Relaxed structures: Sr2CoTaO6

In Sr2CoTaO6, one Sr atom in 8 was replaced by K or Rb. All runs used one cell of 40 atoms, in which the atoms and the lattice relaxed.

K substituting for Sr in Sr2CoTaO6 (Fm-3m), 1 in 8, spin-polarized, relaxed in r2SCAN (doubtful: the cells may be in different spin or electronic states, so their differences needn't come from the stated change):
{"group": "P-43m", "cell": {"a": 7.9}, "sites": [["Co", "4e", 0.2506, 0.2506, 0.7494], ["K", "1a", 0, 0, 0], ["O", "12i", 0, 0.255, 0.745], ["O", "12i", 0.2511, 0.2511, 0.4998], ["Sr", "1b", 0.5, 0.5, 0.5], ["Sr", "3c", 0, 0.5, 0.5], ["Sr", "3d", 0, 0, 0.5], ["Ta", "4e", 0.2483, 0.2483, 0.2483]]}

K substituting for Sr in Sr2CoTaO6 (Fm-3m), 1 in 8, spin-polarized, relaxed in PBEsol (doubtful):
{"group": "P-43m", "cell": {"a": 7.714}, "sites": [["Co", "4e", 0.2506, 0.2506, 0.7494], ["K", "1a", 0, 0, 0], ["O", "12i", 0.0056, 0.2544, 0.7456], ["O", "12i", 0.2508, 0.2508, 0.5052], ["Sr", "1b", 0.5, 0.5, 0.5], ["Sr", "3c", 0, 0.5, 0.5], ["Sr", "3d", 0, 0, 0.5], ["Ta", "4e", 0.248, 0.248, 0.248]]}

Rb substituting for Sr in Sr2CoTaO6 (Fm-3m), 1 in 8, spin-polarized, relaxed in r2SCAN (doubtful: the cells may be in different spin or electronic states, so their differences needn't come from the stated change):
{"group": "P-43m", "cell": {"a": 7.915}, "sites": [["Co", "4e", 0.2513, 0.2513, 0.7487], ["O", "12i", 0.0006, 0.2572, 0.2572], ["O", "12i", 0.2514, 0.2514, 0.4999], ["Rb", "1a", 0, 0, 0], ["Sr", "1b", 0.5, 0.5, 0.5], ["Sr", "3c", 0, 0.5, 0.5], ["Sr", "3d", 0, 0, 0.5], ["Ta", "4e", 0.249, 0.249, 0.249]]}

Rb substituting for Sr in Sr2CoTaO6 (Fm-3m), 1 in 8, spin-polarized, relaxed in PBEsol (doubtful):
{"group": "P-43m", "cell": {"a": 7.728}, "sites": [["Co", "4e", 0.2509, 0.2509, 0.7491], ["O", "12i", 0.005, 0.2564, 0.7436], ["O", "12i", 0.2514, 0.2514, 0.5054], ["Rb", "1a", 0, 0, 0], ["Sr", "1b", 0.5, 0.5, 0.5], ["Sr", "3c", 0, 0.5, 0.5], ["Sr", "3d", 0, 0, 0.5], ["Ta", "4e", 0.2489, 0.2489, 0.2489]]}
